Relaxed structures: HfZrNbN3

In HfZrNbN3, every Nb atom was replaced by V, Ru or Ta. Each began in the structure of HfZrNbN3, and the atoms and the lattice relaxed within its symmetry.

HfZrNbN3 (P-3m1), unstable to distortion according to a learned potential, relaxed in PBE (GPAW):
{"group": "P-3m1", "cell": {"a": 3.193, "c": 15.613}, "sites": [["Hf", "2d", "1/3", "2/3", 0.4151], ["N", "1a", 0, 0, 0], ["N", "1b", 0, 0, 0.5], ["N", "2d", "1/3", "2/3", 0.1591], ["N", "2d", "1/3", "2/3", 0.6681], ["Nb", "2d", "1/3", "2/3", 0.9194], ["Zr", "2c", 0, 0, 0.2443]]}

HfZrVN3 (P-3m1), spin-polarized, relaxed in PBE (GPAW):
{"group": "P-3m1", "cell": {"a": 3.167, "c": 15.082}, "sites": [["Hf", "2d", "1/3", "2/3", 0.4106], ["N", "1a", 0, 0, 0], ["N", "1b", 0, 0, 0.5], ["N", "2d", "1/3", "2/3", 0.1477], ["N", "2d", "1/3", "2/3", 0.6758], ["V", "2d", "1/3", "2/3", 0.9323], ["Zr", "2c", 0, 0, 0.2344]]}

HfZrTaN3 (P-3m1), unstable to distortion according to a learned potential, relaxed in PBE (GPAW):
{"group": "P-3m1", "cell": {"a": 3.194, "c": 15.616}, "sites": [["Hf", "2d", "1/3", "2/3", 0.4149], ["N", "1a", 0, 0, 0], ["N", "1b", 0, 0, 0.5], ["N", "2d", "1/3", "2/3", 0.1571], ["N", "2d", "1/3", "2/3", 0.6677], ["Ta", "2d", "1/3", "2/3", 0.9196], ["Zr", "2c", 0, 0, 0.2451]]}

HfZrRuN3 (P-3m1), held on the lattice of HfZrNbN3, relaxed in PBE (GPAW):
{"group": "P-3m1", "cell": {"a": 3.193, "c": 15.613}, "sites": [["Hf", "2d", "1/3", "2/3", 0.4139], ["N", "1a", 0, 0, 0], ["N", "1b", 0, 0, 0.5], ["N", "2d", "1/3", "2/3", 0.1461], ["N", "2d", "1/3", "2/3", 0.6765], ["Ru", "2d", "1/3", "2/3", 0.9105], ["Zr", "2c", 0, 0, 0.2298]]}
